Relaxed structures: Zr3Ta3Ga4

Biaxial strain was applied to Zr3Ta3Ga4 in the (001) plane. Positive strain is tensile. Indices refer to the conventional cell of the ordered crystal (Amm2). On the tetragonal axes of the simpler crystal in which Zr and Ta aren't told apart, (001) is of the type {110}. The atoms and the rest of the lattice relaxed, so that the only stress is the imposed one.

Zr3Ta3Ga4 (Amm2), -1.6% biaxial strain in the (001) plane, relaxed in PBE (VASP):
{"group": "Amm2", "cell": {"a": 3.484, "b": 9.948, "c": 10.305}, "sites": [["Ga", "2a", 0, 0, 0.3807], ["Ga", "2a", 0, 0, 0.6238], ["Ga", "4d", 0, 0.1252, 0.9964], ["Ta", "2b", 0.5, 0, 0.8221], ["Ta", "4e", 0.5, 0.1742, 0.5021], ["Zr", "2b", 0.5, 0, 0.1756], ["Zr", "4d", 0, 0.2476, 0.7504]]}

Zr3Ta3Ga4 (Amm2), -0.8% biaxial strain in the (001) plane, relaxed in PBE (VASP):
{"group": "Amm2", "cell": {"a": 3.513, "b": 10.029, "c": 10.246}, "sites": [["Ga", "2a", 0, 0, 0.3805], ["Ga", "2a", 0, 0, 0.6241], ["Ga", "4d", 0, 0.1253, 0.9965], ["Ta", "2b", 0.5, 0, 0.8225], ["Ta", "4e", 0.5, 0.1744, 0.502], ["Zr", "2b", 0.5, 0, 0.1754], ["Zr", "4d", 0, 0.2476, 0.7502]]}

Zr3Ta3Ga4 (Amm2), +0.8% biaxial strain in the (001) plane, relaxed in PBE (VASP):
{"group": "Amm2", "cell": {"a": 3.569, "b": 10.191, "c": 10.135}, "sites": [["Ga", "2a", 0, 0, 0.3802], ["Ga", "2a", 0, 0, 0.6248], ["Ga", "4d", 0, 0.1256, 0.9967], ["Ta", "2b", 0.5, 0, 0.8232], ["Ta", "4e", 0.5, 0.1748, 0.5018], ["Zr", "2b", 0.5, 0, 0.1747], ["Zr", "4d", 0, 0.2477, 0.75]]}

Zr3Ta3Ga4 (Amm2), +1.6% biaxial strain in the (001) plane, relaxed in PBE (VASP):
{"group": "Amm2", "cell": {"a": 3.598, "b": 10.271, "c": 10.081}, "sites": [["Ga", "2a", 0, 0, 0.38], ["Ga", "2a", 0, 0, 0.6253], ["Ga", "4d", 0, 0.1257, 0.9968], ["Ta", "2b", 0.5, 0, 0.8236], ["Ta", "4e", 0.5, 0.175, 0.5017], ["Zr", "2b", 0.5, 0, 0.1744], ["Zr", "4d", 0, 0.2477, 0.7498]]}

Zr3Ta3Ga4 (Amm2), +1.6% biaxial strain in the (001) plane, other dimensions held, relaxed in PBE (VASP):
{"group": "Amm2", "cell": {"a": 3.598, "b": 10.271, "c": 10.19}, "sites": [["Ga", "2a", 0, 0, 0.3801], ["Ga", "2a", 0, 0, 0.625], ["Ga", "4d", 0, 0.1258, 0.9967], ["Ta", "2b", 0.5, 0, 0.8233], ["Ta", "4e", 0.5, 0.1747, 0.5019], ["Zr", "2b", 0.5, 0, 0.1745], ["Zr", "4d", 0, 0.2475, 0.7499]]}
